Relaxed structures: CaGe2O5

In CaGe2O5, one O atom in 20 (site 1 of 5) was replaced by C or Si. All runs used one cell of 32 atoms, in which the atoms and the lattice relaxed.

CaGe2O5 (P-1), relaxed in r2SCAN+D3(BJ):
{"group": "P-1", "cell": {"a": 5.392, "b": 5.527, "c": 6.854, "alpha": 105.34, "beta": 101.52, "gamma": 106.96}, "sites": [["Ca", "2i", 0.341, 0.6819, 0.2273], ["Ge", "1a", 0, 0, 0], ["Ge", "1b", 0, 0, 0.5], ["Ge", "2i", 0.3109, 0.6799, 0.7403], ["O", "2i", 0.068, 0.9287, 0.245], ["O", "2i", 0.0745, 0.6831, 0.8822], ["O", "2i", 0.2623, 0.3563, 0.5803], ["O", "2i", 0.2998, 0.8854, 0.587], ["O", "2i", 0.3804, 0.2329, 0.063]]}

C substituting for O (site 1 of 5) in CaGe2O5 (P-1), 1 in 20, spin-polarized, relaxed in HSE06:
32
Lattice="3.9028 5.3415 -0.0662 3.1306 -2.9825 -6.4153 -3.9516 2.2971 -6.3637" pbc="T T T"
Ge 3.082 4.649 -12.815
O 3.186 3.717 -11.252
O 1.642 1.772 -10.171
Ge 2.319 3.492 -9.663
O -0.928 -0.137 -9.068
O 3.994 2.701 -9.048
O -1.505 2.651 -8.938
Ge 4.179 1.26 -8.068
O 1.447 3.284 -8.057
Ge -1.347 1.187 -8.002
Ca -0.417 4.61 -7.973
Ca 1.148 -0.713 -7.936
O 2.721 0.95 -7.155
O 1.11 6.252 -7.111
O 0.028 1.203 -6.928
O 5.501 1.27 -6.909
Ge 1.581 2.372 -6.517
O 3.13 3.506 -6.037
O -2.427 3.397 -5.886
O 0.352 3.756 -5.769
O 1.994 -1.581 -5.676
Ca 3.589 0.011 -4.913
Ca 1.909 5.375 -4.89
C 1.535 1.472 -4.824
Ge -1.052 3.396 -4.781
Ge 4.421 3.442 -4.842
O 4.577 1.957 -3.917
O -0.954 1.967 -3.775
O 3.941 4.704 -3.724
Ge 0.744 1.106 -3.114
O 1.472 2.872 -2.636
O -0.123 0.922 -1.55

C substituting for O (site 1 of 5) in CaGe2O5 (P-1), 1 in 20, spin-polarized, relaxed in PBEsol:
32
Lattice="3.8408 5.33 -0.051 3.0766 -2.9906 -6.3747 -3.9905 2.3482 -6.3965" pbc="T T T"
Ge 2.925 4.68 -12.793
O 3.078 3.727 -11.24
O 1.479 1.809 -10.145
Ge 2.205 3.514 -9.642
O -0.93 -0.117 -9.068
O 3.898 2.703 -9.057
O -1.567 2.685 -8.99
Ge 4.077 1.26 -8.06
Ge -1.414 1.223 -8.031
O 1.326 3.322 -8.03
Ca -0.557 4.596 -7.913
Ca 1.032 -0.733 -7.849
O 2.585 0.932 -7.18
O 0.944 6.258 -7.163
O -0.108 1.229 -6.844
O 5.327 1.254 -6.791
Ge 1.506 2.392 -6.496
O 3.105 3.512 -6.079
O -2.412 3.442 -5.981
O 0.336 3.811 -5.725
O 1.996 -1.555 -5.606
Ca 3.582 0.055 -4.97
Ca 1.877 5.44 -4.956
C 1.501 1.468 -4.818
Ge -1.101 3.427 -4.77
Ge 4.331 3.436 -4.789
O 4.485 1.953 -3.839
O -1.007 1.998 -3.749
O 3.79 4.713 -3.7
Ge 0.705 1.107 -3.113
O 1.478 2.861 -2.639
O -0.176 0.941 -1.541

C substituting for O (site 1 of 5) in CaGe2O5 (P-1), 1 in 20, spin-polarized, relaxed in r2SCAN:
32
Lattice="3.8524 5.3284 -0.0464 3.0808 -2.9916 -6.3792 -3.9865 2.3305 -6.3878" pbc="T T T"
Ge 2.946 4.66 -12.784
O 3.076 3.718 -11.233
O 1.515 1.793 -10.143
Ge 2.219 3.499 -9.637
O -0.95 -0.128 -9.063
O -1.566 2.665 -8.971
O 3.902 2.689 -9.043
Ge 4.089 1.253 -8.055
Ge -1.408 1.208 -8.025
O 1.357 3.3 -8.026
Ca 1.049 -0.736 -7.863
Ca -0.533 4.59 -7.917
O 2.608 0.938 -7.172
O 0.976 6.255 -7.144
O -0.088 1.226 -6.871
O 5.354 1.262 -6.818
Ge 1.513 2.379 -6.495
O 3.104 3.495 -6.049
O -2.419 3.415 -5.946
O 0.331 3.783 -5.725
O 1.986 -1.572 -5.615
Ca 3.577 0.043 -4.953
Ca 1.879 5.42 -4.934
C 1.495 1.462 -4.817
Ge -1.095 3.416 -4.765
Ge 4.344 3.432 -4.787
O -0.994 1.993 -3.751
O 4.505 1.954 -3.849
O 3.828 4.704 -3.694
Ge 0.712 1.106 -3.108
O 1.462 2.86 -2.629
O -0.151 0.931 -1.539

C substituting for O (site 1 of 5) in CaGe2O5 (P-1), 1 in 20, spin-polarized, relaxed in r2SCAN+D3(BJ):
32
Lattice="3.8177 5.3045 -0.0394 3.053 -2.9863 -6.3502 -3.987 2.338 -6.3818" pbc="T T T"
Ge 2.882 4.649 -12.742
O 3.022 3.705 -11.2
O 1.46 1.792 -10.105
Ge 2.172 3.49 -9.604
O -0.954 -0.12 -9.044
O -1.585 2.665 -8.963
O 3.853 2.677 -9.02
Ge -1.426 1.213 -8.015
Ge 4.042 1.245 -8.032
O 1.317 3.297 -7.996
Ca -0.579 4.567 -7.876
Ca 1.01 -0.741 -7.818
O 2.556 0.93 -7.162
O 0.918 6.236 -7.142
O -0.133 1.232 -6.832
O 5.281 1.251 -6.768
Ge 1.482 2.374 -6.471
O -2.408 3.412 -5.956
O 3.081 3.48 -6.038
O 0.322 3.781 -5.694
O 1.978 -1.564 -5.577
Ca 3.559 0.052 -4.953
Ca 1.859 5.419 -4.941
C 1.475 1.451 -4.804
Ge 4.297 3.415 -4.754
Ge -1.109 3.413 -4.747
O 4.461 1.943 -3.815
O -1.005 1.995 -3.733
O 3.768 4.686 -3.671
Ge 0.696 1.102 -3.099
O 1.453 2.847 -2.625
O -0.162 0.933 -1.53

Si substituting for O (site 1 of 5) in CaGe2O5 (P-1), 1 in 20, relaxed in HSE06:
32
Lattice="3.652 5.5026 -0.0519 2.9975 -3.1369 -6.0702 -4.3146 2.799 -6.4543" pbc="T T T"
Ge 2.289 5.099 -12.498
O 2.555 4.092 -11.028
O 0.896 2.174 -9.958
O 0.138 4.741 -9.928
Ge 1.734 3.836 -9.423
O -1.91 2.781 -9.054
O 3.38 2.935 -8.924
O -1.109 -0.045 -8.722
Ge -1.706 1.391 -7.986
Ca 0.949 -0.691 -7.764
O 0.906 3.581 -7.791
Ca -0.991 4.985 -7.72
Ge 3.673 1.812 -7.56
O 0.372 6.789 -7.285
O 2.18 1.086 -6.858
O -0.578 1.545 -6.633
O 5.015 1.208 -6.49
O 3.428 3.326 -6.426
Ge 0.936 2.581 -6.336
O -2.742 3.844 -6.118
O -0.101 4.342 -5.635
O 2.014 -1.832 -5.166
Ca 3.49 -0.047 -4.867
Ca 1.46 6.051 -4.943
Ge -1.549 3.896 -4.766
Ge 3.951 3.27 -4.672
O 3.578 5.003 -4.135
Si 1.59 2.701 -4.015
O -1.325 2.452 -3.865
Ge 0.751 0.683 -3.056
O 1.172 3.617 -2.745
O -0.236 0.811 -1.596

Si substituting for O (site 1 of 5) in CaGe2O5 (P-1), 1 in 20, relaxed in PBEsol:
32
Lattice="3.6055 5.5037 -0.0396 2.9615 -3.1527 -6.1095 -4.2744 2.7946 -6.4924" pbc="T T T"
Ge 2.247 5.08 -12.559
O 2.551 4.089 -11.072
O 0.844 2.148 -10.003
O 0.089 4.722 -9.966
Ge 1.698 3.82 -9.474
O -1.895 2.781 -9.122
O 3.363 2.893 -9.002
O -1.071 -0.059 -8.79
Ge -1.688 1.381 -8.045
Ca 0.933 -0.711 -7.815
O 0.844 3.574 -7.845
Ca -1.024 4.972 -7.756
Ge 3.648 1.791 -7.601
O 0.331 6.771 -7.324
O 2.148 1.04 -6.906
O -0.587 1.52 -6.652
O 3.319 3.33 -6.487
O 4.935 1.188 -6.445
Ge 0.963 2.563 -6.381
O -2.695 3.856 -6.178
O -0.051 4.381 -5.639
O 1.976 -1.821 -5.21
Ca 1.47 6.071 -5.003
Ca 3.43 -0.047 -4.887
Ge -1.514 3.903 -4.789
Ge 3.864 3.261 -4.702
O 3.483 5.016 -4.177
Si 1.522 2.701 -4.031
O -1.232 2.455 -3.873
Ge 0.708 0.68 -3.078
O 1.242 3.554 -2.66
O -0.293 0.796 -1.605

Si substituting for O (site 1 of 5) in CaGe2O5 (P-1), 1 in 20, relaxed in r2SCAN:
32
Lattice="3.6506 5.493 -0.0524 2.986 -3.1239 -6.0643 -4.3174 2.7976 -6.4627" pbc="T T T"
Ge 2.276 5.099 -12.499
O 2.544 4.079 -11.035
O 0.867 2.168 -9.936
O 0.127 4.738 -9.923
Ge 1.727 3.834 -9.425
O -1.914 2.798 -9.058
O 3.372 2.926 -8.939
O -1.101 -0.033 -8.749
Ge -1.709 1.394 -8.002
Ca 0.94 -0.665 -7.76
O 0.9 3.602 -7.786
Ca -1.024 4.983 -7.731
Ge 3.669 1.823 -7.556
O 0.364 6.774 -7.301
O 2.178 1.09 -6.851
O -0.582 1.537 -6.638
O 5.002 1.209 -6.467
O 3.425 3.348 -6.436
Ge 0.92 2.594 -6.332
O -2.745 3.838 -6.134
O -0.117 4.344 -5.64
O 2.009 -1.817 -5.148
Ca 1.464 6.03 -4.972
Ca 3.475 -0.028 -4.859
Ge -1.562 3.886 -4.765
Ge 3.941 3.266 -4.67
O 3.556 4.999 -4.137
Si 1.587 2.694 -4.018
O -1.32 2.436 -3.871
Ge 0.738 0.689 -3.059
O 1.194 3.597 -2.728
O -0.252 0.816 -1.595

Si substituting for O (site 1 of 5) in CaGe2O5 (P-1), 1 in 20, relaxed in r2SCAN+D3(BJ):
32
Lattice="3.6328 5.4705 -0.0504 2.9671 -3.1101 -6.0463 -4.3007 2.7868 -6.4495" pbc="T T T"
Ge 2.257 5.08 -12.467
O 2.529 4.059 -11.008
O 0.847 2.154 -9.897
O 0.119 4.72 -9.895
Ge 1.714 3.818 -9.4
O -1.91 2.795 -9.039
O 3.356 2.908 -8.921
O -1.09 -0.028 -8.744
Ge -1.703 1.391 -7.99
O 0.892 3.597 -7.763
Ca 0.931 -0.656 -7.738
Ca -1.039 4.965 -7.716
Ge 3.651 1.817 -7.534
O 0.352 6.746 -7.294
O 2.162 1.085 -6.826
O -0.582 1.525 -6.622
O 4.971 1.204 -6.435
O 3.397 3.343 -6.421
Ge 0.914 2.587 -6.314
O -2.731 3.822 -6.126
O -0.117 4.332 -5.623
O 1.995 -1.803 -5.13
Ca 1.462 6 -4.972
Ca 3.451 -0.019 -4.841
Ge -1.559 3.868 -4.751
Ge 3.913 3.252 -4.655
O 3.523 4.98 -4.124
Si 1.572 2.681 -4.01
O -1.301 2.419 -3.861
Ge 0.725 0.69 -3.054
O 1.198 3.569 -2.704
O -0.262 0.816 -1.591
